Relaxed structures: Pt3Pd2Cu

Films of Pt3Pd2Cu with (10-10) faces were cut to different thicknesses. Each has the bulk's composition, and bare surfaces. The in-plane lattice was held at the bulk's, and all atoms relaxed.

The (10-10) surface of Pt3Pd2Cu (P-3m1), 4.7 Å film, relaxed in r2SCAN (VASP):
12
Lattice="2.7453 0 0 0 13.4538 0 0 0 16.9353" pbc="T T F"
Pd 0 1.849 6.291
Cu 1.373 6.395 7.24
Pt 0 4.23 7.279
Pt 1.373 13.273 7.301
Pt 0 8.496 7.452
Pd 0 11.128 8.156
Pd 1.373 2.326 8.78
Pt 1.373 4.958 9.483
Pt 0 0.181 9.635
Cu 0 7.059 9.695
Pt 1.373 9.224 9.657
Pd 1.373 11.604 10.644

The (10-10) surface of Pt3Pd2Cu (P-3m1), 4.7 Å film, relaxed in PBEsol (Quantum ESPRESSO):
12
Lattice="2.7257 0 0 0 13.3182 0 0 0 16.9353" pbc="T T F"
Pd 0 1.833 6.301
Pt 0 4.197 7.288
Cu 1.363 6.349 7.293
Pt 1.363 13.137 7.308
Pt 0 8.445 7.437
Pd 0 11.019 8.176
Pd 1.363 2.299 8.759
Pt 1.363 4.873 9.498
Pt 0 0.181 9.628
Cu 0 6.969 9.642
Pt 1.363 9.121 9.647
Pd 1.363 11.485 10.634

The (10-10) surface of Pt3Pd2Cu (P-3m1), 7.1 Å film, relaxed in r2SCAN (VASP):
18
Lattice="2.7453 0 0 0 13.4538 0 0 0 19.2965" pbc="T T F"
Pd 0 2.139 6.612
Pt 0 8.561 6.681
Pt 1.373 13.362 7.31
Cu 1.373 6.507 7.37
Pd 0 11.075 7.773
Pt 0 4.438 8.009
Pt 1.373 8.821 8.942
Pd 1.373 2.255 9
Pt 0 0 9.648
Cu 0 6.727 9.648
Pd 1.373 11.199 10.296
Pt 1.373 4.633 10.354
Pt 0 9.015 11.288
Pd 0 2.379 11.523
Cu 1.373 6.947 11.926
Pt 1.373 0.092 11.987
Pt 0 4.893 12.615
Pd 0 11.314 12.684

The (10-10) surface of Pt3Pd2Cu (P-3m1), 7.1 Å film, relaxed in PBEsol (Quantum ESPRESSO):
18
Lattice="2.7257 0 0 0 13.3182 0 0 0 19.2965" pbc="T T F"
Pd 0 2.126 6.607
Pt 0 8.512 6.702
Pt 1.363 13.238 7.318
Cu 1.363 6.472 7.397
Pd 0 10.978 7.826
Pt 0 4.403 7.999
Pd 1.363 2.234 8.976
Pt 1.363 8.75 8.958
Pt 0 0 9.648
Cu 0 6.659 9.648
Pt 1.363 4.568 10.338
Pd 1.363 11.085 10.321
Pt 0 8.915 11.297
Pd 0 2.34 11.47
Cu 1.363 6.846 11.9
Pt 1.363 0.08 11.979
Pt 0 4.806 12.594
Pd 0 11.192 12.689

The (10-10) surface of Pt3Pd2Cu (P-3m1), 9.4 Å film, relaxed in r2SCAN (VASP):
24
Lattice="2.7453 0 0 0 13.4538 0 0 0 21.6577" pbc="T T F"
Pd 0 2.137 6.603
Pt 0 8.58 6.652
Pt 1.373 13.357 7.318
Cu 1.373 6.527 7.364
Pd 0 11.077 7.764
Pt 0 4.473 8.024
Pt 1.373 8.79 8.919
Pd 1.373 2.264 8.958
Cu 0 6.676 9.65
Pt 0 13.425 9.668
Pd 1.373 11.152 10.289
Pt 1.373 4.603 10.428
Pt 0 8.85 11.23
Pd 0 2.302 11.368
Pt 1.373 0.028 11.99
Cu 1.373 6.778 12.008
Pt 0 4.663 12.739
Pd 0 11.19 12.7
Pt 1.373 8.981 13.633
Pd 1.373 2.377 13.893
Pt 0 0.096 14.34
Cu 0 6.926 14.294
Pt 1.373 4.874 15.006
Pd 1.373 11.317 15.054

The (10-10) surface of Pt3Pd2Cu (P-3m1), 9.4 Å film, relaxed in PBEsol (Quantum ESPRESSO):
24
Lattice="2.7257 0 0 0 13.3182 0 0 0 21.6577" pbc="T T F"
Pd 0 2.133 6.606
Pt 0 8.534 6.678
Pt 1.363 13.241 7.328
Cu 1.363 6.495 7.395
Pd 0 10.984 7.834
Pt 0 4.441 8.027
Pd 1.363 2.247 8.943
Pt 1.363 8.73 8.939
Cu 0 6.621 9.662
Pt 0 13.294 9.667
Pd 1.363 11.047 10.328
Pt 1.363 4.55 10.412
Pt 0 8.768 11.245
Pd 0 2.271 11.329
Pt 1.363 0.025 11.99
Cu 1.363 6.697 11.996
Pt 0 4.588 12.719
Pd 0 11.071 12.715
Pt 1.363 8.877 13.631
Pd 1.363 2.334 13.824
Pt 0 0.077 14.33
Cu 0 6.823 14.262
Pt 1.363 4.784 14.98
Pd 1.363 11.185 15.052
